Relaxed structures: GeSi2N4

The amount of Bi in GeSi2N4 was varied, by putting it in place of one Ge atom (site 2 of 2) in cells of 56 and 28 atoms. In each cell the atoms and the lattice relaxed.

Bi substituting for Ge (site 2 of 2) in GeSi2N4 (Pm), 12.5% Bi, spin-polarized, relaxed in PBEsol:
56
Lattice="3.9133 0 -6.8547 -7.7454 -5.9825 0.0468 -7.7454 5.9825 0.0468" pbc="T T T"
N -6.136 -2.943 -6.686
N -6.136 -0.048 -6.686
Bi 1.336 -1.496 -5.736
Ge -6.246 -4.404 -5.627
Ge -6.277 -1.496 -5.622
Ge -6.246 1.412 -5.627
Ge -1.64 1.49 -5.256
Ge -9.399 -1.496 -5.209
Ge -1.771 -1.496 -5.227
Ge -9.385 1.501 -5.209
N -2.643 -3.022 -4.813
N -2.643 0.03 -4.813
N -2.56 2.982 -4.779
N -10.306 0.009 -4.732
N -7.712 -1.496 -4.467
N -7.687 1.519 -4.49
N 0.058 1.472 -4.537
N -4.91 -4.496 -4.355
N -4.904 -1.496 -4.388
N -4.91 1.505 -4.355
N -0.234 -1.496 -4.28
N -4.803 4.487 -4.283
Si -4.133 -2.997 -3.942
Si -11.812 0.011 -3.872
Si -4.133 0.006 -3.942
Si -4.066 2.981 -3.919
Si -7.474 -4.486 -2.751
Si -7.474 1.495 -2.751
Si -7.493 -1.496 -2.734
Si -7.561 4.487 -2.587
N -6.689 -2.986 -2.207
N -3.859 -2.985 -2.235
N -11.574 0.031 -2.152
N -6.689 -0.005 -2.207
N -3.859 -0.007 -2.235
N 1.036 0.003 -2.213
N -9.126 1.456 -2.155
N -1.381 1.535 -2.202
N -6.709 2.989 -2.166
N -3.828 2.961 -2.199
N -9.12 -1.496 -2.06
N -1.432 -1.496 -1.961
Si -2.214 0.064 -1.679
Si -9.936 -2.984 -1.572
Si -9.936 -0.007 -1.572
Si -9.96 2.927 -1.632
Si -5.253 -2.996 -1.184
Si -5.253 0.005 -1.184
Si -5.248 2.987 -1.177
Si -12.994 0.004 -1.13
N -13.011 -1.496 -0.198
N -5.233 -1.496 -0.213
N -13.012 1.502 -0.197
N -5.266 1.489 -0.243
N -2.205 0.262 0.003
N -9.95 2.729 0.049
